Relaxed structures from a DFT study of interstitial Ti in YOF (R-3m)

They can include metastable forms and reference structures, such as a clean host or a free molecule. Learned potentials proposed many of the starting structures, and made any amorphous part.

A periodic cell (F22O22TiY22, charge +3, net moment 1 μB), relaxed in HSE06:
67
Lattice="7.5924 -6.5752 0 -7.5924 -2.1917 6.2998 -1.8981 -7.6711 -6.2998" pbc="T T T"
F -0.017 -8.898 -5.7
Y 3.825 -13.144 -4.539
Y -2.032 -9.778 -4.476
Y 2.061 -9.784 -4.444
O 0.018 -10.96 -4.292
O 3.818 -10.97 -3.986
O -1.892 -7.654 -3.992
O 1.893 -7.659 -3.996
O 0.015 -13.13 -2.28
O -5.678 -9.868 -2.31
O -1.871 -9.889 -2.301
O 1.865 -9.881 -2.279
O 5.668 -9.856 -2.316
O -3.776 -6.574 -2.275
O 0.001 -6.591 -2.306
Y -0.168 -4.467 -1.859
Y 5.661 -7.682 -1.764
Y -3.787 -10.962 -1.737
Y -0.004 -10.967 -1.684
Y 3.792 -10.974 -1.707
Y -5.64 -7.672 -1.717
Y -1.892 -7.677 -1.711
Y 1.884 -7.685 -1.725
F -1.909 -12.053 -0.694
F 1.904 -12.054 -0.658
F -7.594 -8.779 -0.693
F -3.777 -8.791 -0.701
F -0.011 -8.761 -0.681
F 3.779 -8.771 -0.695
F -1.882 -5.467 -0.676
F -5.816 -12.125 -0.583
F 1.911 -5.352 -0.602
F 0.107 -2.258 -0.634
Ti 1.896 -3.289 -0.002
F 0.116 -4.316 0.579
F 3.686 -4.32 0.63
F -1.886 -14.247 0.692
F -3.817 -10.976 0.673
F -0.01 -10.963 0.655
F -5.688 -7.682 0.679
F -1.922 -7.651 0.698
F 1.895 -7.664 0.69
F 5.712 -7.685 0.667
F -3.789 -4.389 0.691
Y -1.899 -12.044 1.704
Y -7.583 -8.758 1.722
Y -3.807 -8.765 1.708
Y -0.058 -8.77 1.714
Y 3.808 -8.789 1.706
Y -5.695 -5.475 1.681
Y -1.911 -5.48 1.734
Y 1.914 -5.662 1.854
O -1.923 -9.868 2.273
O 1.878 -9.887 2.277
O -7.564 -6.562 2.276
O -3.827 -6.554 2.298
O -0.021 -6.574 2.307
O 3.837 -6.598 2.305
O -1.901 -3.301 2.296
O -3.807 -8.788 3.989
O -0.045 -8.748 3.991
O -1.9 -5.471 4.002
O -5.716 -5.483 4.289
Y -5.714 -3.109 4.443
Y -3.666 -6.665 4.473
Y -0.017 -6.558 4.591
F -1.92 -7.662 5.63

A periodic cell (F22O22TiY22, charge +2, net moment 2 μB), relaxed in HSE06:
67
Lattice="7.5924 -6.5752 0 -7.5924 -2.1917 6.2998 -1.8981 -7.6711 -6.2998" pbc="T T T"
F -0.008 -8.867 -5.65
Y 3.817 -13.147 -4.539
Y -2.009 -9.797 -4.461
Y 2.005 -9.807 -4.456
O -0.003 -10.964 -4.134
O 3.805 -10.971 -3.988
O -1.896 -7.656 -3.986
O 1.89 -7.663 -3.997
O 0.008 -13.153 -2.264
O -5.682 -9.861 -2.31
O -1.896 -9.872 -2.275
O 1.885 -9.871 -2.27
O 5.682 -9.855 -2.314
O -3.785 -6.57 -2.272
O 0.004 -6.588 -2.306
Y 5.669 -7.679 -1.764
Y -0.111 -4.444 -1.847
Y -3.801 -10.963 -1.734
Y -0.006 -10.966 -1.724
Y 3.8 -10.966 -1.712
Y -5.657 -7.674 -1.717
Y -1.896 -7.667 -1.713
Y 1.893 -7.676 -1.728
F -5.788 -12.102 -0.651
F -1.912 -12.058 -0.695
F 1.903 -12.054 -0.666
F -7.598 -8.792 -0.687
F -3.792 -8.782 -0.687
F -0.003 -8.761 -0.689
F 3.793 -8.764 -0.688
F -1.874 -5.463 -0.678
F 1.902 -5.383 -0.65
F 0.084 -2.245 -0.654
Ti 1.896 -3.289 -0.001
F 0.087 -4.338 0.646
F 3.709 -4.332 0.649
F -1.899 -14.254 0.685
F -3.825 -10.98 0.675
F -0.009 -10.964 0.662
F -5.696 -7.681 0.686
F -1.906 -7.66 0.685
F 1.899 -7.651 0.684
F 5.716 -7.682 0.674
F -3.787 -4.385 0.692
Y -1.906 -12.051 1.709
Y -7.591 -8.766 1.725
Y -3.803 -8.776 1.711
Y -0.042 -8.768 1.714
Y 3.807 -8.77 1.714
Y -5.693 -5.477 1.721
Y -1.898 -5.48 1.731
Y 1.904 -5.617 1.85
O -1.914 -9.872 2.269
O 1.886 -9.865 2.261
O -7.585 -6.572 2.267
O -3.802 -6.571 2.273
O -0.016 -6.58 2.307
O 3.828 -6.582 2.306
O -1.908 -3.299 2.301
O -3.802 -8.786 3.984
O -0.036 -8.764 3.99
O -1.893 -5.473 3.996
O -5.696 -5.479 4.131
Y -5.704 -3.153 4.446
Y -3.69 -6.646 4.458
Y -0.016 -6.577 4.582
F -1.923 -7.666 5.623

A periodic cell (F22O22TiY22, charge +1, net moment 1 μB), relaxed in HSE06:
67
Lattice="7.5924 -6.5752 0 -7.5924 -2.1917 6.2998 -1.8981 -7.6711 -6.2998" pbc="T T T"
F 0.037 -8.752 -5.663
Y 3.785 -13.173 -4.578
Y -1.921 -9.88 -4.567
Y 1.887 -9.964 -4.503
O -0.037 -10.979 -4.007
O 3.804 -10.985 -4
O -1.928 -7.7 -4.008
O -0.053 -13.159 -2.317
O -1.915 -9.871 -2.308
O 1.879 -9.882 -2.274
O 5.68 -9.879 -2.28
O -3.805 -6.59 -2.312
O -0.023 -6.602 -2.285
O -5.736 -9.892 -2.219
Y -3.758 -11.02 -1.798
Y 1.874 -7.693 -1.755
Y -5.729 -7.609 -1.814
Y -0.035 -10.973 -1.738
Y 3.798 -10.978 -1.731
Y -1.921 -7.691 -1.748
Y 5.675 -7.697 -1.719
Y -0.022 -4.408 -1.732
F -1.936 -12.071 -0.687
F 1.872 -12.089 -0.694
F -5.718 -12.014 -0.674
F -7.563 -8.817 -0.681
F -3.879 -8.81 -0.655
F -0.033 -8.785 -0.698
F 3.777 -8.783 -0.676
F -1.918 -5.51 -0.691
F 1.876 -5.488 -0.696
F -0.005 -2.203 -0.694
Ti -5.717 -9.881 -0.006
F -1.902 -14.266 0.671
F -0.027 -10.983 0.672
F -3.867 -10.937 0.663
F -5.716 -7.75 0.666
F -1.935 -7.702 0.68
F 1.869 -7.692 0.661
F 5.682 -7.693 0.68
F -3.818 -4.41 0.681
F -0.029 -4.395 0.676
F 3.78 -4.39 0.681
Y -0.027 -8.778 1.704
Y 3.774 -8.781 1.74
Y -5.717 -5.507 1.718
Y -1.917 -5.496 1.717
Y 1.85 -5.498 1.715
Y -1.907 -12.07 1.752
Y -7.675 -8.744 1.785
Y -3.718 -8.734 1.829
O -5.696 -9.875 2.207
O -1.903 -9.89 2.307
O 1.87 -9.888 2.254
O -7.617 -6.574 2.301
O -3.816 -6.577 2.3
O -0.03 -6.598 2.268
O 3.77 -6.595 2.259
O -1.921 -3.3 2.27
O -3.812 -8.781 4.03
O -0.037 -8.78 3.98
O -5.717 -5.514 3.984
O -1.92 -5.518 3.986
Y -0.034 -6.598 4.533
Y -5.814 -3.359 4.456
Y -3.82 -6.59 4.566
F -1.914 -7.686 5.612

A periodic cell (F22O22TiY22), relaxed in HSE06:
67
Lattice="7.5924 -6.5752 0 -7.5924 -2.1917 6.2998 -1.8981 -7.6711 -6.2998" pbc="T T T"
F -0.007 -8.767 -5.625
Y -1.912 -9.863 -4.551
Y 1.821 -9.916 -4.646
Y 3.803 -13.111 -4.541
O -0.04 -10.984 -4.005
O 3.801 -10.897 -3.984
O -1.89 -7.673 -4.016
O 1.957 -7.707 -3.985
Ti 3.797 -8.766 -3.152
O 0.008 -13.149 -2.3
O -5.691 -9.868 -2.309
O -1.89 -9.864 -2.3
O 1.955 -9.83 -2.324
O 5.637 -9.827 -2.319
O -3.801 -6.628 -2.31
O -0.047 -6.551 -2.303
Y 0.042 -10.937 -1.77
Y -5.707 -7.687 -1.76
Y -1.901 -7.682 -1.763
Y -0.044 -4.354 -1.759
Y 3.796 -11.056 -1.66
Y -3.788 -10.966 -1.745
Y 1.812 -7.618 -1.661
Y 5.774 -7.618 -1.658
F -5.685 -12.06 -0.72
F 1.89 -12.066 -0.686
F -1.882 -12.045 -0.715
F -7.566 -8.767 -0.687
F -3.794 -8.786 -0.71
F -0.02 -8.775 -0.682
F 3.794 -8.759 -0.746
F -1.904 -5.489 -0.675
F 1.88 -5.46 -0.681
F 0.01 -2.192 -0.678
F -1.877 -14.265 0.677
F -3.792 -10.966 0.739
F 0.023 -10.95 0.679
F -5.686 -7.661 0.673
F -1.887 -7.66 0.682
F 1.886 -7.68 0.712
F 5.686 -7.668 0.716
F -3.796 -4.363 0.708
F -0.024 -4.384 0.683
F 3.792 -4.406 0.675
Y -1.809 -12.108 1.659
Y 3.79 -8.76 1.743
Y -3.793 -8.67 1.658
Y 1.884 -5.492 1.742
Y -7.548 -8.796 1.757
Y -0.04 -8.788 1.767
Y -5.689 -5.466 1.759
Y -1.882 -5.464 1.756
O -1.953 -9.896 2.32
O 1.891 -9.861 2.297
O -7.542 -6.599 2.299
O -0.005 -6.577 2.297
O 3.789 -6.57 2.287
O -3.789 -6.522 2.307
O -1.899 -3.283 2.306
O -3.798 -8.828 3.981
O 0.044 -8.741 4.001
O -5.7 -5.479 4.012
O -1.888 -5.484 4.009
Y -3.8 -6.614 4.537
Y -5.678 -3.289 4.547
Y 0.016 -6.562 4.554
F -1.891 -7.65 5.622

A periodic cell (F22O22TiY22, charge +4), relaxed in DD-RSH-CAM:
67
Lattice="7.5924 -6.5752 0 -7.5924 -2.1917 6.2998 -1.8981 -7.6711 -6.2998" pbc="T T T"
F -0.051 -8.732 -5.656
F 1.952 -12.009 -5.543
Y 1.778 -9.822 -4.828
Y 3.792 -13.109 -4.506
Y -1.894 -9.857 -4.514
O 3.895 -10.498 -4.208
O 0.063 -10.88 -3.962
O 1.966 -7.714 -4.032
O -1.88 -7.628 -3.966
Ti 4.031 -8.921 -3.135
O -0.008 -13.119 -2.325
O -5.71 -9.848 -2.255
O -1.897 -9.849 -2.296
O 2.379 -9.683 -2.338
O 3.871 -7.162 -2.314
O 0.021 -6.555 -2.272
O -3.801 -6.441 -2.325
O 5.362 -9.692 -2.193
Y -0.021 -10.955 -1.789
Y -3.807 -10.936 -1.815
Y -5.74 -7.662 -1.766
Y -1.891 -7.665 -1.771
Y 0.055 -4.414 -1.691
Y 1.803 -7.621 -1.598
Y 3.772 -11.13 -1.294
Y 5.842 -7.571 -1.346
F -1.851 -12.055 -0.823
F 0.072 -8.837 -0.772
F -3.797 -8.567 -0.785
F 2.038 -5.496 -0.762
F 1.824 -11.98 -0.677
F -7.641 -8.752 -0.744
F -0.047 -2.259 -0.67
F -1.853 -5.45 -0.639
F 3.862 -8.874 -0.349
F -4.065 -10.793 0.367
F -1.947 -14.308 0.628
F 0.015 -10.915 0.691
F -1.856 -7.757 0.718
F -5.757 -7.623 0.673
F 1.837 -7.637 0.716
F 0.103 -4.413 0.7
F 5.781 -7.557 0.833
F -3.817 -4.577 0.882
Y -1.67 -12.208 1.332
Y -3.881 -8.684 1.473
Y 0.042 -8.751 1.716
Y -7.579 -8.805 1.762
Y 3.789 -8.746 1.827
Y -5.705 -5.495 1.836
Y -1.853 -5.504 1.798
Y 1.924 -5.463 1.759
O -2.279 -10.215 2.107
O -1.884 -3.293 2.247
O 1.881 -9.853 2.31
O 0.024 -6.599 2.298
O 3.815 -6.55 2.31
O -3.812 -6.703 2.396
O -7.636 -6.591 2.352
O -0.094 -8.812 3.949
O -5.733 -5.489 4.017
O -1.896 -5.473 4.003
Y 0.012 -6.585 4.491
Y -5.706 -3.263 4.532
Y -3.784 -6.503 4.572
F -3.911 -4.455 5.51
F -2.012 -7.66 5.589

A periodic cell (F22O22TiY22, charge +3, net moment 1 μB), relaxed in DD-RSH-CAM:
67
Lattice="7.5924 -6.5752 0 -7.5924 -2.1917 6.2998 -1.8981 -7.6711 -6.2998" pbc="T T T"
F -0.018 -8.912 -5.727
Y 3.829 -13.15 -4.537
Y -2.029 -9.784 -4.476
Y 2.047 -9.797 -4.456
O 0.007 -10.986 -4.3
O 3.815 -10.972 -3.988
O -1.884 -7.656 -3.991
O 1.886 -7.667 -4.001
O 0.014 -13.135 -2.274
O -5.676 -9.865 -2.312
O -1.866 -9.888 -2.301
O 1.857 -9.888 -2.285
O 5.671 -9.853 -2.314
O -3.773 -6.572 -2.274
O 0.008 -6.584 -2.302
Y 5.657 -7.676 -1.766
Y -0.153 -4.454 -1.847
Y -3.783 -10.956 -1.739
Y -0.008 -10.972 -1.671
Y 3.793 -10.971 -1.712
Y -5.634 -7.672 -1.716
Y -1.888 -7.675 -1.711
Y 1.883 -7.695 -1.73
F -1.913 -12.056 -0.691
F 1.907 -12.054 -0.657
F -7.596 -8.778 -0.694
F -3.776 -8.79 -0.7
F -0.011 -8.76 -0.68
F 3.78 -8.772 -0.699
F -1.877 -5.463 -0.678
F -5.826 -12.135 -0.587
F 1.912 -5.338 -0.574
F 0.116 -2.264 -0.629
Ti 1.896 -3.29 -0.002
F 0.126 -4.306 0.583
F 3.678 -4.314 0.626
F -1.886 -14.246 0.696
F -3.822 -10.98 0.674
F -0.013 -10.964 0.654
F -5.688 -7.682 0.677
F -1.922 -7.653 0.697
F 1.897 -7.665 0.691
F 5.717 -7.69 0.67
F -3.786 -4.386 0.688
Y -1.899 -12.046 1.709
Y -3.81 -8.768 1.708
Y -0.064 -8.77 1.713
Y 3.815 -8.786 1.704
Y -7.581 -8.748 1.727
Y -5.691 -5.471 1.669
Y -1.915 -5.486 1.736
Y 1.913 -5.678 1.864
O -1.926 -9.871 2.271
O 1.88 -9.882 2.271
O -7.556 -6.555 2.282
O -3.833 -6.555 2.298
O -0.023 -6.577 2.309
O 3.839 -6.598 2.309
O -1.902 -3.304 2.295
O -3.814 -8.786 3.988
O -0.047 -8.748 3.987
O -1.899 -5.467 4.002
O -5.706 -5.457 4.296
Y -5.713 -3.093 4.432
Y -3.669 -6.659 4.473
Y -0.023 -6.561 4.592
F -1.925 -7.657 5.627

A periodic cell (F22O22TiY22, charge +2, net moment 2 μB), relaxed in DD-RSH-CAM:
67
Lattice="7.5924 -6.5752 0 -7.5924 -2.1917 6.2998 -1.8981 -7.6711 -6.2998" pbc="T T T"
F -0.009 -8.875 -5.651
Y 3.812 -13.143 -4.54
Y -2.006 -9.798 -4.46
Y 2.002 -9.81 -4.454
O -0.003 -10.964 -4.131
O 3.805 -10.966 -3.985
O -1.901 -7.657 -3.984
O 1.894 -7.667 -3.993
O 0.007 -13.156 -2.268
O -5.686 -9.86 -2.312
O -1.899 -9.872 -2.277
O 1.887 -9.866 -2.272
O 5.681 -9.86 -2.317
O -3.782 -6.571 -2.274
O 0 -6.583 -2.309
Y 5.675 -7.683 -1.763
Y -0.108 -4.441 -1.848
Y -3.804 -10.967 -1.73
Y -0.004 -10.966 -1.721
Y 3.797 -10.968 -1.709
Y -5.655 -7.67 -1.712
Y -1.894 -7.669 -1.71
Y 1.89 -7.672 -1.726
F -1.913 -12.058 -0.696
F 1.903 -12.053 -0.665
F -7.599 -8.797 -0.691
F -3.793 -8.784 -0.689
F -0.002 -8.76 -0.69
F 3.794 -8.762 -0.691
F -1.871 -5.461 -0.684
F 0.091 -2.25 -0.652
F -5.794 -12.106 -0.649
F 1.902 -5.375 -0.65
Ti 1.896 -3.289 -0.002
F 0.094 -4.334 0.644
F 3.702 -4.327 0.648
F -1.901 -14.256 0.688
F -3.828 -10.982 0.681
F -0.009 -10.964 0.662
F -5.697 -7.683 0.687
F -1.905 -7.659 0.686
F 5.717 -7.683 0.681
F 1.9 -7.646 0.688
F -3.785 -4.384 0.693
Y -1.903 -12.049 1.706
Y -7.589 -8.771 1.723
Y -3.804 -8.774 1.708
Y -0.044 -8.772 1.709
Y 3.809 -8.773 1.711
Y -5.694 -5.476 1.719
Y -1.895 -5.476 1.727
Y 1.905 -5.612 1.85
O -1.917 -9.871 2.271
O 1.887 -9.862 2.265
O -7.586 -6.576 2.269
O -3.799 -6.57 2.274
O -0.013 -6.582 2.309
O 3.825 -6.584 2.311
O -1.906 -3.295 2.305
O -3.798 -8.785 3.981
O -0.033 -8.762 3.985
O -1.895 -5.477 3.992
O -5.696 -5.479 4.128
Y -5.705 -3.158 4.446
Y -3.693 -6.644 4.457
Y -0.017 -6.574 4.585
F -1.925 -7.665 5.616

A periodic cell (F22O22TiY22, charge +1, net moment 1 μB), relaxed in DD-RSH-CAM:
67
Lattice="7.5924 -6.5752 0 -7.5924 -2.1917 6.2998 -1.8981 -7.6711 -6.2998" pbc="T T T"
F 0.039 -8.75 -5.665
Y 3.786 -13.174 -4.579
Y -1.92 -9.878 -4.568
Y 1.887 -9.959 -4.506
O -0.034 -10.978 -4.006
O 3.801 -10.985 -3.999
O -1.926 -7.698 -4.007
O -0.049 -13.159 -2.318
O -1.917 -9.874 -2.309
O 1.879 -9.882 -2.279
O 5.68 -9.878 -2.281
O -3.808 -6.592 -2.313
O -0.023 -6.602 -2.289
O -5.737 -9.892 -2.225
Y -3.762 -11.017 -1.795
Y 1.874 -7.693 -1.752
Y -5.729 -7.614 -1.811
Y -0.036 -10.972 -1.737
Y 3.8 -10.979 -1.73
Y -1.922 -7.692 -1.747
Y 5.676 -7.696 -1.719
Y -0.022 -4.408 -1.732
F -1.938 -12.07 -0.689
F 1.871 -12.092 -0.696
F -5.719 -12.011 -0.674
F -7.56 -8.82 -0.682
F -3.882 -8.812 -0.653
F -0.034 -8.786 -0.698
F 3.777 -8.783 -0.678
F -1.918 -5.511 -0.692
F 1.876 -5.486 -0.696
F -0.003 -2.202 -0.698
Ti -5.717 -9.881 -0.006
F -1.9 -14.267 0.674
F -0.028 -10.984 0.673
F -3.87 -10.935 0.664
F -5.715 -7.753 0.667
F -1.936 -7.704 0.683
F 1.868 -7.692 0.664
F 5.683 -7.693 0.68
F -3.818 -4.411 0.682
F -0.029 -4.394 0.677
F 3.78 -4.387 0.683
Y -0.027 -8.779 1.703
Y 3.774 -8.781 1.736
Y -5.718 -5.509 1.717
Y -1.917 -5.496 1.717
Y 1.849 -5.498 1.715
Y -1.908 -12.069 1.752
Y -7.671 -8.747 1.782
Y -3.72 -8.735 1.829
O -5.694 -9.874 2.212
O -1.906 -9.888 2.308
O 1.87 -9.889 2.258
O -7.618 -6.577 2.302
O -3.815 -6.58 2.302
O -0.029 -6.598 2.269
O 3.77 -6.594 2.264
O -1.921 -3.3 2.273
O -3.812 -8.78 4.026
O -0.035 -8.782 3.978
O -5.718 -5.511 3.982
O -1.919 -5.515 3.985
Y -0.033 -6.599 4.533
Y -5.812 -3.358 4.456
Y -3.819 -6.588 4.567
F -1.913 -7.685 5.611

A periodic cell (F22O22TiY22), relaxed in DD-RSH-CAM:
67
Lattice="7.5924 -6.5752 0 -7.5924 -2.1917 6.2998 -1.8981 -7.6711 -6.2998" pbc="T T T"
F -0.005 -8.768 -5.622
Y -1.912 -9.864 -4.552
Y 1.831 -9.91 -4.64
Y 3.802 -13.115 -4.542
O -0.036 -10.982 -4.004
O 3.801 -10.903 -3.984
O -1.89 -7.674 -4.013
O 1.951 -7.703 -3.985
Ti 3.797 -8.766 -3.152
O 0.008 -13.15 -2.302
O -5.692 -9.867 -2.309
O -1.89 -9.862 -2.302
O 1.949 -9.833 -2.324
O 5.643 -9.831 -2.318
O -3.8 -6.623 -2.311
O -0.043 -6.555 -2.303
Y 0.039 -10.939 -1.769
Y -5.705 -7.687 -1.759
Y -1.901 -7.681 -1.762
Y -0.041 -4.357 -1.759
Y -3.788 -10.965 -1.745
Y 3.796 -11.044 -1.666
Y 1.822 -7.624 -1.667
Y 5.765 -7.624 -1.664
F -5.686 -12.057 -0.718
F 1.892 -12.064 -0.689
F -1.884 -12.047 -0.713
F -7.566 -8.766 -0.687
F -3.793 -8.785 -0.709
F -0.018 -8.773 -0.685
F 3.795 -8.759 -0.746
F -1.907 -5.487 -0.678
F 1.882 -5.464 -0.683
F 0.008 -2.191 -0.68
F -1.88 -14.261 0.679
F -3.792 -10.966 0.739
F 0.021 -10.952 0.682
F -5.683 -7.663 0.675
F -1.89 -7.661 0.685
F 1.888 -7.678 0.71
F 5.687 -7.67 0.714
F -3.797 -4.363 0.706
F -0.024 -4.385 0.684
F 3.793 -4.402 0.677
Y -1.819 -12.102 1.664
Y 3.791 -8.761 1.743
Y -3.793 -8.682 1.664
Y 1.885 -5.491 1.742
Y -7.551 -8.793 1.756
Y -0.037 -8.786 1.766
Y -5.688 -5.467 1.759
Y -1.884 -5.464 1.755
O -1.947 -9.893 2.319
O 1.892 -9.862 2.299
O -7.546 -6.595 2.3
O -0.005 -6.575 2.299
O 3.788 -6.571 2.289
O -3.79 -6.527 2.307
O -1.898 -3.284 2.307
O -3.798 -8.822 3.982
O 0.04 -8.743 4
O -5.701 -5.478 4.009
O -1.887 -5.483 4.007
Y -3.799 -6.61 4.538
Y -5.678 -3.288 4.548
Y 0.015 -6.563 4.554
F -1.892 -7.653 5.62

A periodic cell (F22O22TiY22, charge +4), relaxed in r2SCAN:
67
Lattice="7.5924 -6.5752 0 -7.5924 -2.1917 6.2998 -1.8981 -7.6711 -6.2998" pbc="T T T"
F -0.058 -8.733 -5.664
F 1.941 -12.02 -5.559
Y 1.774 -9.83 -4.827
Y 3.793 -13.09 -4.514
Y -1.896 -9.855 -4.521
O 3.894 -10.553 -4.202
O 0.061 -10.886 -3.973
O 1.954 -7.707 -4.017
O -1.883 -7.626 -3.971
Ti 4.029 -8.912 -3.139
O -0.006 -13.117 -2.318
O -1.891 -9.849 -2.288
O 2.334 -9.706 -2.347
O 3.871 -7.098 -2.325
O 0.014 -6.552 -2.269
O -3.802 -6.442 -2.319
O -5.708 -9.85 -2.248
O 5.415 -9.718 -2.208
Y -3.803 -10.942 -1.807
Y 0 -10.946 -1.786
Y -5.741 -7.661 -1.758
Y -1.893 -7.663 -1.761
Y 0.037 -4.404 -1.681
Y 1.792 -7.612 -1.592
Y 3.775 -11.133 -1.298
Y 5.846 -7.567 -1.344
F -1.861 -12.045 -0.829
F 0.057 -8.83 -0.75
F -3.8 -8.581 -0.786
F 1.822 -11.993 -0.663
F -7.64 -8.756 -0.732
F 2.017 -5.489 -0.739
F -0.034 -2.255 -0.656
F -1.849 -5.456 -0.631
F 3.857 -8.859 -0.402
F -4.049 -10.802 0.407
F -1.935 -14.323 0.618
F 0.032 -10.92 0.676
F -1.86 -7.741 0.702
F 1.845 -7.65 0.718
F -5.767 -7.62 0.664
F 0.093 -4.409 0.701
F 5.766 -7.562 0.843
F -3.812 -4.552 0.888
Y -1.661 -12.213 1.335
Y -3.88 -8.675 1.476
Y -7.581 -8.806 1.747
Y 0.018 -8.767 1.71
Y 1.919 -5.468 1.748
Y 3.786 -8.745 1.818
Y -5.704 -5.493 1.827
Y -1.851 -5.505 1.789
O -2.225 -10.178 2.11
O -1.887 -3.292 2.239
O 1.876 -9.854 2.303
O 0.022 -6.608 2.291
O 3.815 -6.548 2.303
O -3.808 -6.696 2.383
O -7.634 -6.594 2.351
O -0.094 -8.815 3.954
O -5.735 -5.493 4.021
O -1.896 -5.481 4.01
Y 0.013 -6.584 4.499
Y -5.704 -3.269 4.54
Y -3.787 -6.53 4.572
F -3.896 -4.455 5.508
F -1.998 -7.646 5.605

A periodic cell (F22O22TiY22, charge +3, atomic moments summing to 0.9 μB), relaxed in r2SCAN:
67
Lattice="7.5924 -6.5752 0 -7.5924 -2.1917 6.2998 -1.8981 -7.6711 -6.2998" pbc="T T T"
F -0.019 -8.782 -5.631
Y 3.809 -13.137 -4.576
Y 1.903 -9.852 -4.592
Y -1.751 -9.799 -4.471
O 0.025 -10.97 -3.997
O 3.835 -10.943 -4.011
O -1.907 -7.665 -4.007
O 1.873 -7.679 -4.024
O 0.027 -13.148 -2.273
O -5.668 -9.888 -2.29
O -1.936 -9.884 -2.286
O 1.875 -9.859 -2.299
O -3.786 -6.587 -2.291
O -0.014 -6.596 -2.299
O 5.696 -9.84 -2.015
Y 3.651 -11.029 -1.825
Y 1.871 -7.682 -1.75
Y 0.145 -4.464 -1.823
Y -3.802 -10.975 -1.679
Y -0.004 -10.975 -1.705
Y -5.686 -7.674 -1.702
Y -1.91 -7.69 -1.721
F -5.703 -12.054 -0.677
F -1.894 -12.052 -0.657
F 1.919 -12.046 -0.665
F -7.574 -8.787 -0.687
F -3.805 -8.769 -0.68
F -0.019 -8.772 -0.695
F 1.883 -5.473 -0.662
F 3.894 -8.844 -0.617
F -1.896 -5.357 -0.575
F -0.101 -2.247 -0.625
Ti -1.898 -3.29 0.001
F 5.692 -7.8 0.578
F -3.694 -4.331 0.627
F -0.097 -4.31 0.618
F -1.887 -14.25 0.683
F -3.799 -10.966 0.659
F 0.01 -10.965 0.68
F -5.711 -7.658 0.691
F -1.903 -7.676 0.685
F 1.914 -7.685 0.664
F 3.816 -4.384 0.698
Y -1.891 -12.044 1.681
Y -7.599 -8.77 1.705
Y -3.857 -8.782 1.71
Y 0.02 -8.789 1.693
Y -5.701 -5.483 1.728
Y 3.653 -8.693 1.826
Y 1.927 -5.475 1.753
Y -1.891 -5.678 1.86
O -1.898 -3.317 2.018
O -1.91 -9.875 2.271
O 1.884 -9.881 2.295
O -7.618 -6.556 2.293
O -3.819 -6.594 2.31
O 0.042 -6.596 2.299
O 3.811 -6.56 2.302
O -3.836 -8.751 4.003
O 0.024 -8.753 3.993
O -5.68 -5.467 4.009
O -1.885 -5.473 4.032
Y -1.904 -9.669 4.443
Y -3.816 -6.558 4.609
Y 0.062 -6.565 4.593
Y -5.687 -3.29 4.575
F -1.892 -7.672 5.618

A periodic cell (F22O22TiY22, charge +1, atomic moments summing to 0.9 μB), relaxed in r2SCAN:
67
Lattice="7.5924 -6.5752 0 -7.5924 -2.1917 6.2998 -1.8981 -7.6711 -6.2998" pbc="T T T"
F 0.024 -8.759 -5.625
Y 3.824 -13.14 -4.579
Y 1.925 -9.857 -4.552
Y -1.874 -9.849 -4.593
O 0.02 -10.957 -4.034
O 3.829 -10.944 -4.024
O -1.883 -7.665 -4.024
O 1.919 -7.67 -4.038
O 0.02 -13.164 -2.296
O -1.888 -9.848 -2.303
O 5.728 -9.845 -2.291
O -3.767 -6.593 -2.294
O -0.014 -6.561 -2.298
O 1.915 -9.875 -2.199
O -5.66 -9.847 -2.249
Y -0.073 -11.009 -1.824
Y 3.904 -11.007 -1.798
Y 1.912 -7.578 -1.791
Y -3.77 -10.955 -1.697
Y -5.671 -7.656 -1.709
Y -1.881 -7.671 -1.741
Y 5.711 -7.666 -1.721
Y 0.016 -4.376 -1.72
F -5.671 -12.04 -0.662
F -1.855 -12.047 -0.675
F 1.918 -11.982 -0.661
F -7.568 -8.753 -0.673
F -3.762 -8.753 -0.667
F 0.073 -8.795 -0.66
F -1.888 -5.472 -0.667
F 1.918 -5.481 -0.676
F 0.017 -2.173 -0.684
F 3.76 -8.794 -0.636
Ti 1.921 -9.855 0.006
F -1.874 -14.23 0.685
F -3.762 -10.957 0.695
F 0.078 -10.911 0.652
F -5.666 -7.656 0.691
F -1.852 -7.656 0.679
F 1.921 -7.727 0.674
F 5.702 -7.67 0.688
F 0.015 -4.375 0.685
F 3.82 -4.378 0.69
F -3.82 -4.338 0.668
Y -1.87 -12.04 1.734
Y -7.587 -8.758 1.722
Y -3.769 -8.761 1.732
Y 1.919 -5.477 1.723
Y -0.055 -8.702 1.812
Y 3.916 -8.7 1.839
Y -5.661 -5.557 1.802
Y -1.867 -5.46 1.757
O 1.931 -9.837 2.21
O -1.883 -9.86 2.306
O -7.591 -6.569 2.301
O -3.736 -6.575 2.306
O 0.014 -6.54 2.313
O 3.824 -6.546 2.309
O -1.86 -3.283 2.319
O -3.752 -8.754 4.011
O 0.015 -8.765 4.038
O -5.669 -5.465 4.047
O -1.862 -5.466 4.041
Y -3.753 -6.561 4.59
Y 0.025 -6.572 4.594
Y -5.67 -3.28 4.571
F -1.871 -7.672 5.631
